Relaxed structures: Sb2VO5

In Sb2VO5, one Sb atom in 8 was replaced by Ge, Pb or Bi. All runs used one cell of 32 atoms, in which the atoms and the lattice relaxed.

Sb2VO5 (P-1), spin-polarized, relaxed in PBEsol (VASP):
{"group": "P-1", "cell": {"a": 4.825, "b": 5.377, "c": 9.139, "alpha": 87.1, "beta": 74.69, "gamma": 90.0}, "sites": [["O", "2i", 0.0656, 0.0111, 0.8533], ["O", "2i", 0.0812, 0.5112, 0.8533], ["O", "2i", 0.1038, 0.3432, 0.5816], ["O", "2i", 0.3146, 0.8432, 0.5816], ["O", "2i", 0.4626, 0.75, 0], ["Sb", "2i", 0.0638, 0.3353, 0.3248], ["Sb", "2i", 0.3885, 0.1647, 0.6752], ["V", "2i", 0.1295, 0.75, 0]]}

Sb2VO5 (P-1), spin-polarized, relaxed in r2SCAN (VASP):
{"group": "P-1", "cell": {"a": 4.847, "b": 5.487, "c": 9.279, "alpha": 94.74, "beta": 105.13, "gamma": 90.0}, "sites": [["O", "2i", 0.0687, 0.5212, 0.1434], ["O", "2i", 0.0747, 0.0212, 0.1434], ["O", "2i", 0.1145, 0.8517, 0.4138], ["O", "2i", 0.2993, 0.3517, 0.4138], ["O", "2i", 0.4615, 0.25, 0.9999], ["Sb", "2i", 0.0604, 0.846, 0.6767], ["Sb", "2i", 0.3836, 0.6539, 0.3233], ["V", "2i", 0.1294, 0.25, 0]]}

Sb2VO5 (started in P-1), spin-polarized, relaxed in OFR2 (VASP):
32
Lattice="-0.4251 -4.8138 5.4094 0.4238 -4.8139 -5.4096 8.8582 2.4082 0.1001" pbc="T T T"
V 0.318 -4.178 -4.057
O 3.968 -4.325 -3.495
Sb 6.272 -3.489 -3.504
O 7.792 -2.371 -2.699
O 1.49 -4.848 -2.61
Sb 3.012 -3.73 -1.807
O 5.315 -2.895 -1.815
V 0.106 -5.45 -1.352
O 8.959 -4.652 -1.252
O 8.96 0.161 -1.252
Sb 6.058 -6.137 -0.799
O 3.755 -5.302 -0.79
Sb 6.059 -1.323 -0.799
O 3.756 -0.489 -0.79
O 7.579 -7.255 0.006
O 7.58 -2.441 0.006
O 1.278 -4.778 0.095
O 1.279 0.035 0.095
O 5.102 -6.731 0.89
Sb 2.8 -5.897 0.898
O 5.103 -1.917 0.89
Sb 2.801 -1.083 0.898
V -0.107 -4.178 1.352
O 8.745 -4.973 1.453
O 8.745 -0.159 1.453
O 3.544 -4.325 1.915
Sb 5.847 -3.489 1.906
O 7.368 -2.371 2.711
O 1.066 -4.848 2.799
Sb 2.588 -3.73 3.603
O 4.89 -2.895 3.594
V -0.318 -5.45 4.057

Ge substituting for Sb in Sb2VO5 (P-1), 1 in 8, spin-polarized, relaxed in PBEsol (VASP):
32
Lattice="-0.417 -4.8089 5.3344 0.4238 -4.8158 -5.3399 8.8315 2.4001 0.1059" pbc="T T T"
V 0.332 -4.242 -3.995
Sb 6.174 -3.548 -3.451
O 4.013 -4.346 -3.423
O 7.774 -2.387 -2.661
O 1.517 -4.854 -2.587
Ge 3.055 -3.801 -1.802
O 5.345 -2.93 -1.739
V 0.141 -5.38 -1.366
O 0.138 -6.984 -1.344
O 8.778 0.24 -1.237
Sb 5.93 -6.07 -0.792
O 3.762 -5.353 -0.818
Sb 6.033 -1.305 -0.828
O 3.784 -0.472 -0.779
O 7.539 -7.196 0.012
O 7.576 -2.421 0
O 1.268 -4.806 0.097
O 1.286 0.008 0.09
O 5.058 -6.727 0.919
Sb 2.822 -5.942 0.874
O 5.1 -1.892 0.89
Sb 2.855 -1.11 0.913
O -0.067 -7.448 1.343
V -0.09 -4.212 1.329
O -0.043 -2.609 1.334
O 3.557 -4.334 1.875
Sb 5.805 -3.495 1.873
O 7.329 -2.34 2.671
O 1.057 -4.859 2.765
Sb 2.598 -3.718 3.556
O 4.85 -2.886 3.556
V 8.474 -2.973 4.121

Bi substituting for Sb in Sb2VO5 (P-1), 1 in 8, spin-polarized, relaxed in PBEsol (VASP):
32
Lattice="-0.4793 -5.0275 5.3273 0.2257 -4.9626 -5.2899 8.8621 2.7243 0.2014" pbc="T T T"
V 8.885 -1.626 -3.778
O 3.784 -4.224 -3.43
Sb 6.056 -3.495 -3.355
O 1.286 -4.91 -2.586
O 7.607 -2.381 -2.52
O 5.148 -2.869 -1.644
Bi 2.769 -3.661 -1.547
O 0.241 -7.255 -1.288
V 0.017 -5.662 -1.322
O 0.56 -2.216 -1.307
O 3.697 -0.457 -0.775
Sb 5.783 -6.295 -0.72
O 3.626 -5.496 -0.715
Sb 5.936 -1.26 -0.735
O 7.332 -7.443 0.119
O 1.177 -4.881 0.083
O 7.457 -2.416 0.118
O 1.268 0.172 0.091
O 4.895 -6.859 1.027
Sb 2.708 -6.02 1
O 5.039 -1.795 1.007
Sb 2.792 -0.895 1.024
O 8.136 -5.063 1.539
V 8.596 -1.641 1.516
O 8.357 -0.051 1.462
O 3.436 -4.374 1.9
Sb 5.789 -3.473 1.886
O 0.973 -4.881 2.759
O 7.322 -2.409 2.769
Sb 2.517 -3.808 3.626
O 4.834 -2.949 3.616
V -0.289 -5.659 4

Bi substituting for Sb in Sb2VO5 (P-1), 1 in 8, spin-polarized, relaxed in r2SCAN (VASP):
32
Lattice="-0.51 -4.9372 5.4437 0.3679 -4.9121 -5.4304 8.95 2.5848 0.0771" pbc="T T T"
V 9.129 -1.71 -4.007
O 3.915 -4.291 -3.535
Sb 6.225 -3.504 -3.475
O 7.789 -2.406 -2.745
O 1.378 -4.917 -2.646
O 5.297 -2.826 -1.823
Bi 2.886 -3.669 -1.715
O 0.138 -7.212 -1.353
V 0.055 -5.604 -1.377
O 0.452 -2.225 -1.344
Sb 5.97 -6.25 -0.777
Sb 6.067 -1.301 -0.789
O 3.723 -0.452 -0.802
O 3.727 -5.392 -0.733
O 7.537 -7.366 -0.056
O 7.617 -2.405 -0.052
O 1.229 -4.881 0.086
O 1.263 0.112 0.113
O 5.051 -6.883 0.898
Sb 2.77 -5.975 0.912
O 5.147 -1.903 0.887
Sb 2.796 -0.937 0.941
O 8.484 -5.04 1.44
V 8.757 -1.708 1.411
O 8.644 -0.104 1.379
O 3.477 -4.407 1.934
Sb 5.865 -3.47 1.915
O 7.425 -2.417 2.671
O 0.993 -4.855 2.826
Sb 2.543 -3.798 3.604
O 4.903 -2.873 3.579
V -0.328 -5.563 4.078
